Computed properties of PbSi4C2Ge3 (Imm2)

This crystal was built from SnSi4C2Ge3 (Imm2; itself made from SiGe by substitution) by replacing Sn by Pb.

The geometry is from r2SCAN (our DFT code, 500 eV cutoff) under symmetry constraints. Values from the hybrid HSE06 (our DFT code) and PBEsol (our DFT code) follow a separate relaxation.

Computing times, on virtual CPUs of a shared AMD EPYC server
Method | k-points | One run
r2SCAN (our DFT code) | 9×9×9 | 3.3 min on 1 CPU
PBEsol (our DFT code) | 9×9×9 | 2.5 min on 1 CPU
LAK (VASP) | 9×9×9 | not given
rMS-RPBEl (VASP) | 9×9×9 | not given
HSE06 (our DFT code) | 9×9×9 | 62 s on 16 CPUs
HISS (our DFT code) | 9×9×9 | 56 s on 16 CPUs
One run is the wall time to compute the 10-atom cell from scratch, at fixed geometry with those k-points, plus any analysis of its bands, orbitals and charges, which differs between methods.

A machine-learned potential finds that this structure, once disturbed, distorts and gains at least 8 meV per atom. The formation energy's elemental references include diamond-cubic C. HSE06 tends to make a metal's bands too wide and its moments too large, so a GGA is often nearer to measurement. The density of states is a broadened average over interpolated bands, and can be 20% or more from the value at the Fermi level itself.

Formation energy (eV/atom): r2SCAN gives 0.281, HSE06 gives 0.329, PBEsol gives 0.272
Volume per atom (Å³): r2SCAN gives 18.03, HSE06 gives 17.97, PBEsol gives 17.87
Bulk modulus (GPa): PBEsol gives 89
Density of states at E_F (states/eV per atom): r2SCAN gives 0.13, HSE06 gives 0.11, PBEsol gives 0.14

It has no band gap in r2SCAN, and the states at the Fermi level are mainly Ge p and Si p. It has none in HSE06 or HISS either. The tight-binding model GFN1-xTB has no result, as it failed a test of convergence.

At 0 K, r2SCAN finds no imaginary vibration at the zone centre, though the machine-learned potential MACE-MPA-0 finds it unstable, with imaginary vibration in a supercell of 80 atoms (down to 104i cm⁻¹). In r2SCAN it is unstable against its elements.

The crystal is orthorhombic (Imm2). Its primitive cell in fractional coordinates:
a, b, c = 3.181, 5.65, 10.541 Å; α, β, γ = 74.46°, 98.68°, 90°
C 0.6247 0.1029 0.2494
C 0.3753 0.3523 0.7506
Si 0.1115 0.9533 0.223
Si 0.6956 0.232 0.3913
Si 0.3044 0.6233 0.6087
Si 0.8885 0.1763 0.777
Ge 0.1948 0.5557 0.3896
Ge 0.8052 0.9453 0.6104
Ge 0 0.8862 0
Pb 0.5 0.4228 0